Relaxed structures: Ga2S3

Films of Ga2S3 with (010) faces were cut to different thicknesses. Each has the bulk's composition, and bare surfaces. The in-plane lattice was held at the bulk's, and all atoms relaxed.

Ga2S3 (Cm), relaxed in PBEsol:
{"group": "Cm", "cell": {"a": 15.953, "b": 3.65, "c": 8.912, "beta": 114.91}, "sites": [["Ga", "2a", 0.0008, 0, 0.0015], ["Ga", "2a", 0.0606, 0, 0.422], ["Ga", "2a", 0.1422, 0.5, 0.8169], ["Ga", "2a", 0.295, 0, 0.6811], ["S", "2a", 0.0283, 0.5, 0.5586], ["S", "2a", 0.0976, 0.5, 0.0302], ["S", "2a", 0.1984, 0, 0.419], ["S", "2a", 0.2408, 0, 0.8856], ["S", "2a", 0.393, 0.5, 0.729], ["S", "2a", 0.4382, 0.5, 0.1777]]}

The (010) surface of Ga2S3 (Cm), 5.5 Å film, relaxed in PBEsol:
30
Lattice="14.634 -0.0002 0 -1.3351 8.8117 0 0 0 16.65" pbc="T T F"
S 3.063 6.89 5.321
S 6.852 6.399 5.677
S 3.944 1.689 6.296
S 12.385 8 6.33
S 8.508 2.93 6.43
S 13.357 4.234 6.355
Ga 4.885 6.92 6.502
Ga 7.061 4.468 6.646
Ga 12.097 5.894 6.798
Ga 2.23 8.35 6.783
S 11.352 1.694 8.325
S 0.536 1.987 8.325
Ga 4.199 2.386 8.325
Ga 13.164 3.043 8.325
Ga 9.82 3.254 8.325
S 5.352 4.435 8.325
S 10.361 5.552 8.325
S 0.826 7.55 8.325
S 4.595 8.255 8.325
Ga 13.106 8.732 8.325
Ga 12.097 5.894 9.852
Ga 2.23 8.35 9.867
Ga 7.061 4.468 10.004
Ga 4.885 6.92 10.148
S 8.508 2.93 10.22
S 13.357 4.234 10.295
S 12.385 8 10.32
S 3.944 1.689 10.354
S 6.852 6.399 10.973
S 3.063 6.89 11.329

The (010) surface of Ga2S3 (Cm), 7.3 Å film, relaxed in PBEsol:
40
Lattice="14.634 -0.0002 0 -1.3351 8.8117 0 0 0 18.475" pbc="T T F"
S 5.917 6.11 5.172
S 2.261 6.623 5.6
S 8.687 3.915 6.024
Ga 4.282 7.103 6.217
S 13.329 8.032 6.548
S 2.931 1.43 6.708
Ga 6.932 5.035 6.826
Ga 1.128 8.074 6.845
S -0.244 4.35 7.233
Ga 12.934 5.915 7.279
Ga 10.083 3.592 7.737
S 5.003 8.717 7.678
S 11.622 1.969 7.928
Ga 4.68 1.488 8.046
S 5.306 3.714 8.078
S 10.848 5.808 8.13
Ga 13.344 3.061 8.791
Ga -1.136 8.583 8.806
S 7.231 6.272 8.885
S 0.737 7.301 9.002
S 8.722 2.895 9.473
S 0.582 1.866 9.59
Ga 6.848 4.177 9.669
Ga 5.36 7.467 9.684
S 4.198 1.403 10.345
Ga 11.329 5.893 10.429
S 11.955 8.119 10.397
S 3.637 6.375 10.547
Ga 2.099 7.998 10.738
S 12.988 4.311 10.797
Ga 6.285 1.51 11.196
S 6.405 8.756 11.242
Ga 0.283 0.63 11.649
Ga 9.112 3.668 11.63
S 9.58 5.836 11.767
S 6.68 3.626 11.927
Ga 12.266 2.697 12.258
S 0.702 8.321 12.451
S 10.246 2.217 12.875
S 13.902 1.704 13.303
